Relaxed structures: GeSi5

Films of GeSi5 with (100) faces were cut to different thicknesses. Hydrogen caps every broken bond. Indices refer to the conventional cell of the ordered crystal (I-4m2). On the cubic axes of the simpler crystal in which Si and Ge aren't told apart, (100) is of the type {110}. The in-plane lattice was held at the bulk's, and all atoms relaxed.

The (100) surface of GeSi5 (I-4m2), 3.9 Å film, hydrogen-capped, relaxed in PBEsol (VASP):
24
Lattice="3.8722 0 0 0 16.3727 0 0 0 17.4645" pbc="T T F"
H 1.936 0.895 6.504
H 0 14.132 6.53
H 0 3.232 6.582
H 1.936 6.331 6.599
H 0 8.684 6.571
H 1.936 11.791 6.551
Si 0 4.111 7.805
Si 1.936 5.438 7.813
Si 0 9.584 7.779
Si 1.936 10.908 7.772
Si 0 15 7.76
Ge 1.936 16.37 7.762
Si 1.936 1.398 9.686
Si 0 2.722 9.692
Si 1.936 6.814 9.704
Ge 0 8.183 9.703
Si 1.936 12.297 9.659
Si 0 13.624 9.652
H 1.936 0.498 10.894
H 0 3.604 10.914
H 1.936 5.945 10.934
H 1.936 11.418 10.882
H 0 14.518 10.865
H 0 9.081 10.96

The (100) surface of GeSi5 (I-4m2), 5.8 Å film, hydrogen-capped, relaxed in PBEsol (VASP):
30
Lattice="3.8722 0 0 0 16.3727 0 0 0 19.4004" pbc="T T F"
H 1.936 0.86 6.508
H 0 8.711 6.542
H 0 3.229 6.573
H 1.936 6.329 6.573
H 1.936 11.822 6.574
H 0 14.11 6.569
Si 0 4.113 7.794
Si 1.936 5.443 7.793
Si 0 9.594 7.764
Si 1.936 10.919 7.782
Si 0 14.983 7.797
Ge 1.936 16.356 7.782
Si 1.936 1.402 9.7
Si 0 2.744 9.7
Si 1.936 6.803 9.7
Ge 0 8.198 9.7
Si 1.936 12.272 9.7
Si 0 13.619 9.7
Si 0 4.113 11.606
Si 1.936 5.443 11.607
Si 0 9.594 11.637
Si 1.936 10.919 11.618
Si 0 14.983 11.604
Ge 1.936 16.356 11.618
H 0 3.229 12.827
H 1.936 6.329 12.827
H 1.936 11.822 12.826
H 0 14.11 12.831
H 1.936 0.86 12.892
H 0 8.711 12.858

The (100) surface of GeSi5 (I-4m2), 7.7 Å film, hydrogen-capped, relaxed in PBEsol (VASP):
36
Lattice="3.8722 0 0 0 16.3727 0 0 0 21.3362" pbc="T T F"
H 1.936 0.84 6.49
H 0 8.729 6.54
H 0 3.237 6.566
H 1.936 6.336 6.58
H 1.936 11.831 6.59
H 0 14.089 6.576
Si 0 4.117 7.791
Si 1.936 5.445 7.797
Si 0 9.601 7.77
Si 1.936 10.927 7.798
Si 0 14.972 7.798
Ge 1.936 16.343 7.769
Si 1.936 1.396 9.684
Si 0 2.738 9.692
Si 1.936 6.8 9.709
Ge 0 8.197 9.703
Si 1.936 12.277 9.721
Si 0 13.625 9.716
Ge 1.936 0.01 11.633
Si 0 4.09 11.615
Si 1.936 5.439 11.62
Si 1.936 10.925 11.644
Si 0 14.987 11.627
Si 0 9.583 11.652
Si 0 2.74 13.538
Si 1.936 6.786 13.539
Si 1.936 12.303 13.545
Si 0 13.631 13.54
Si 1.936 1.415 13.566
Ge 0 8.157 13.567
H 0 3.644 14.746
H 1.936 0.543 14.796
H 1.936 5.903 14.76
H 0 9.026 14.847
H 1.936 11.424 14.771
H 0 14.522 14.757
